Relaxed structures: H2GaCl5

In H2GaCl5, every Ga atom was replaced by Al or In. Each began in the structure of H2GaCl5, and the atoms and the lattice relaxed within its symmetry.

H2GaCl5 (P1), relaxed in HSE06+D3 (VASP):
8
Lattice="5.3452 0.0151 0.1315 2.6693 6.1997 -0.5065 2.7304 0.6414 6.2504" pbc="T T T"
Cl 3.949 4.616 0.171
Ga 5.328 0.118 0.365
Cl 3.988 0.726 1.883
Cl 6.611 3.421 2.941
H 7.479 2.958 3.767
Cl 9.254 5.96 4.448
Cl 3.708 2.24 5.321
H 8.213 5.707 5.256

H2GaCl5 (P1), relaxed in rev-vdW-DF2 (VASP):
8
Lattice="5.1386 0.0145 0.11 2.5662 6.0026 -0.4362 2.6075 0.6733 5.933" pbc="T T T"
Ga 5.1 0.118 0.328
Cl 3.831 4.384 0.255
Cl 3.757 0.756 1.856
Cl 6.321 3.359 2.772
H 7.251 2.912 3.569
Cl 8.861 5.812 4.149
H 7.811 5.502 5.018
Cl 3.652 2.297 5.067

H2GaCl5 (P1), relaxed in r2SCAN+D3(BJ) (VASP):
8
Lattice="5.1219 0.009 0.1222 2.5509 5.9837 -0.4544 2.612 0.6464 5.9561" pbc="T T T"
Cl 3.814 4.385 0.222
Ga 5.069 0.109 0.327
Cl 3.762 0.73 1.873
Cl 6.323 3.332 2.783
H 7.247 2.871 3.557
Cl 8.832 5.774 4.191
Cl 3.637 2.262 5.096
H 7.774 5.468 5.054

H2AlCl5 (P1), relaxed in HSE06+D3 (VASP):
8
Lattice="5.2923 -0.0243 0.1915 2.5919 6.2063 -0.5172 2.7675 0.5835 6.2735" pbc="T T T"
Al 5.103 0.128 0.215
Cl 3.87 4.682 0.165
Cl 4.074 0.626 1.957
Cl 6.744 3.432 2.975
H 7.645 2.798 3.631
Cl 9.206 5.909 4.548
Cl 3.787 2.198 5.401
H 7.691 5.561 5.623

H2AlCl5 (P1), relaxed in r2SCAN+D3(BJ) (VASP):
8
Lattice="5.1148 -0.0134 0.1616 2.5182 5.9654 -0.4766 2.6508 0.5937 5.984" pbc="T T T"
Al 4.958 0.124 0.225
Cl 3.774 4.429 0.213
Cl 3.854 0.668 1.907
Cl 6.444 3.343 2.813
H 7.378 2.715 3.437
Cl 8.858 5.711 4.264
Cl 3.694 2.207 5.158
H 7.498 5.339 5.321

H2InCl5 (P1), relaxed in HSE06+D3 (VASP):
8
Lattice="5.4163 -0.0049 0.1101 2.6818 6.3391 -0.4359 2.7398 0.7281 6.2433" pbc="T T T"
Cl 4.065 4.617 0.221
In 5.393 0.146 0.422
Cl 3.878 0.736 2.051
Cl 6.686 3.458 2.913
H 7.657 3.088 3.668
Cl 9.256 6.137 4.428
Cl 3.803 2.514 5.309
H 8.242 5.818 5.262

H2InCl5 (P1), relaxed in r2SCAN+D3(BJ) (VASP):
8
Lattice="5.1587 -0.0235 0.078 2.5339 6.1363 -0.3859 2.5757 0.7398 5.9556" pbc="T T T"
Cl 3.879 4.359 0.261
In 5.12 0.122 0.392
Cl 3.584 0.755 1.998
Cl 6.342 3.395 2.741
H 7.339 3.016 3.469
Cl 8.744 5.955 4.142
H 7.732 5.575 5.027
Cl 3.698 2.534 5.1

H2InCl5 (P1), held on the lattice of H2GaCl5, relaxed in HSE06+D3 (VASP):
8
Lattice="5.3495 0.0252 0.1332 2.6829 6.2133 -0.5 2.736 0.6523 6.2421" pbc="T T T"
Cl 4.06 4.49 0.185
In 5.329 0.176 0.442
Cl 3.801 0.754 2.063
Cl 6.618 3.413 2.912
H 7.581 3.024 3.669
Cl 9.21 5.979 4.366
H 8.209 5.631 5.208
Cl 3.816 2.426 5.306

H2InCl5 (P1), held on the lattice of H2GaCl5, relaxed in rev-vdW-DF2 (VASP):
8
Lattice="5.138 0.0145 0.1101 2.5659 6.0024 -0.4368 2.6072 0.6728 5.9338" pbc="T T T"
Cl 3.916 4.215 0.25
In 5.116 0.161 0.425
Cl 3.531 0.778 2.007
Cl 6.328 3.348 2.755
H 7.321 2.964 3.51
Cl 8.798 5.807 4.056
H 7.805 5.398 4.952
Cl 3.762 2.465 5.061

H2InCl5 (P1), held on the lattice of H2GaCl5, relaxed in r2SCAN+D3(BJ) (VASP):
8
Lattice="5.1217 0.0096 0.1217 2.5515 5.9847 -0.4538 2.6113 0.6476 5.9559" pbc="T T T"
Cl 3.897 4.218 0.229
In 5.09 0.155 0.428
Cl 3.535 0.757 2.024
Cl 6.319 3.326 2.765
H 7.316 2.93 3.482
Cl 8.772 5.766 4.096
H 7.777 5.361 4.985
Cl 3.751 2.429 5.094
